Be2ZnCl6 (C222)

This crystal was modelled from BeF2 (P6222) by replacing 33.3% of the Be by Zn in an ordered pattern, then replacing F by Cl.

VASP relaxed the cell in r2SCAN, with PBE PAW potentials (Be, Cl, Zn), a 520 eV cutoff, Gaussian smearing of 0.02 eV. That geometry also served for the hybrid HSE06@PBE (GPAW). A copy was also relaxed with PBEsol (Quantum ESPRESSO) and the machine-learned potential SevenNet-l3i5.

Computing times, on virtual CPUs of a shared server
Method | k-points | One run
r2SCAN (VASP) | 5×5×4 | not given
r2SCAN (GPAW) | 5×5×4 | 35 min on 8 CPUs
PBEsol (Quantum ESPRESSO) | 5×5×4 | not given
GLLB-SC (GPAW) | 5×5×4 | 5.7 min on 2 CPUs
HSE06@PBE (GPAW) | 3×3×2 | 4 min on 2 CPUs
SevenNet-l3i5 | n/a | under 1 s on 1 CPU
One run is the wall time to compute the 9-atom cell from scratch, at fixed geometry with those k-points, plus any analysis of its bands, orbitals and charges, which differs between methods.

A machine-learned potential finds that this structure, once disturbed, distorts and gains at least 66 meV per atom.

The crystal is orthorhombic (C222). Its primitive cell in fractional coordinates:
a, b, c = 6.313, 6.468, 7.198 Å; α, β, γ = 90°, 90°, 120.81°
Zn 0 0.5 0.6667
Be 0.5 0 0.0045
Be 0.5 0.5 0.3288
Cl 0.8097 0.6433 0.4846
Cl 0.1903 0.8337 0.8487
Cl 0.8097 0.1663 0.8487
Cl 0.4192 0.2096 0.1667
Cl 0.5808 0.7904 0.1667
Cl 0.1903 0.3567 0.4846

Be has 4 Cl at 2.02 to 2.04 Å; Zn has 4 Cl at 2.27 Å.

Method | Band gap (eV) | Formation energy (eV/atom) | Volume per atom (Å³) | Harmonic-mean electron mass (m_e)
r2SCAN | 5.52 | −1.420 | 28.05 | 0.692
HSE06@PBE | 6.29 | n/a | n/a | n/a
PBEsol | 4.80 | −1.270 | 27.54 | n/a
SevenNet-l3i5 | n/a | −1.275 | 28.74 | n/a

In r2SCAN the gap is direct; the valence edge is mainly Cl p; the conduction edge is mainly Zn s and Cl s.

At 0 K, SevenNet-l3i5 finds it unstable, with imaginary vibration at the zone centre (down to 68i cm⁻¹).